Relaxed structures: WCr2

Films of WCr2 with (001) faces were cut to different thicknesses. Each has the bulk's composition, and bare surfaces. The in-plane lattice was held at the bulk's, and all atoms relaxed.

WCr2 (I4/mmm), relaxed in PBEsol (VASP):
{"group": "I4/mmm", "cell": {"a": 2.946, "c": 8.816}, "sites": [["Cr", "4e", 0, 0, 0.3282], ["W", "2a", 0, 0, 0]]}

WCr2 (I4/mmm), relaxed in r2SCAN (VASP):
{"group": "I4/mmm", "cell": {"a": 2.959, "c": 8.852}, "sites": [["Cr", "4e", 0, 0, 0.3277], ["W", "2a", 0, 0, 0]]}

The (001) surface of WCr2 (I4/mmm), 4.4 Å film, spin-polarized, relaxed in PBEsol (VASP):
3
Lattice="2.9459 0 0 0 2.9459 0 0 0 16.0292" pbc="T T F"
Cr 0 0 6.512
W 1.473 1.473 8.015
Cr 0 0 9.517

The (001) surface of WCr2 (I4/mmm), 4.4 Å film, spin-polarized, relaxed in r2SCAN (VASP):
3
Lattice="2.9596 0 0 0 2.9596 0 0 0 16.0292" pbc="T T F"
Cr 0 0 6.447
W 1.48 1.48 8.015
Cr 0 0 9.582

The (001) surface of WCr2 (I4/mmm), 8.8 Å film, spin-polarized, relaxed in PBEsol (VASP):
6
Lattice="2.9459 0 0 0 2.9459 0 0 0 20.4372" pbc="T T F"
Cr 0 0 6.541
W 1.473 1.473 8.003
Cr 0 0 9.535
Cr 1.473 1.473 10.903
W 0 0 12.435
Cr 1.473 1.473 13.896

The (001) surface of WCr2 (I4/mmm), 8.8 Å film, spin-polarized, relaxed in r2SCAN (VASP) (doubtful):
6
Lattice="2.9596 0 0 0 2.9596 0 0 0 20.4372" pbc="T T F"
Cr 0 0 6.38
W 1.48 1.48 8.009
Cr 0 0 9.534
Cr 1.48 1.48 10.903
W 0 0 12.428
Cr 1.48 1.48 14.058

The (001) surface of WCr2 (I4/mmm), 13.2 Å film, spin-polarized, relaxed in PBEsol (VASP):
9
Lattice="2.9459 0 0 0 2.9459 0 0 0 24.8452" pbc="T T F"
Cr 0 0 6.586
W 1.473 1.473 7.998
Cr 0 0 9.536
Cr 1.473 1.473 10.904
W 0 0 12.423
Cr 1.473 1.473 13.941
Cr 0 0 15.309
W 1.473 1.473 16.848
Cr 0 0 18.259

The (001) surface of WCr2 (I4/mmm), 13.2 Å film, spin-polarized, relaxed in r2SCAN (VASP) (doubtful):
9
Lattice="2.9596 0 0 0 2.9596 0 0 0 24.8452" pbc="T T F"
Cr 0 0 6.418
W 1.48 1.48 7.916
Cr 0 0 9.437
Cr 1.48 1.48 10.902
W 0 0 12.423
Cr 1.48 1.48 13.943
Cr 0 0 15.408
W 1.48 1.48 16.93
Cr 0 0 18.427

The (001) surface of WCr2 (I4/mmm), 17.6 Å film, spin-polarized, relaxed in PBEsol (VASP):
12
Lattice="2.9459 0 0 0 2.9459 0 0 0 29.2532" pbc="T T F"
Cr 0 0 6.581
W 1.473 1.473 7.999
Cr 0 0 9.533
Cr 1.473 1.473 10.906
W 0 0 12.422
Cr 1.473 1.473 13.937
Cr 0 0 15.316
W 1.473 1.473 16.831
Cr 0 0 18.348
Cr 1.473 1.473 19.721
W 0 0 21.254
Cr 1.473 1.473 22.672
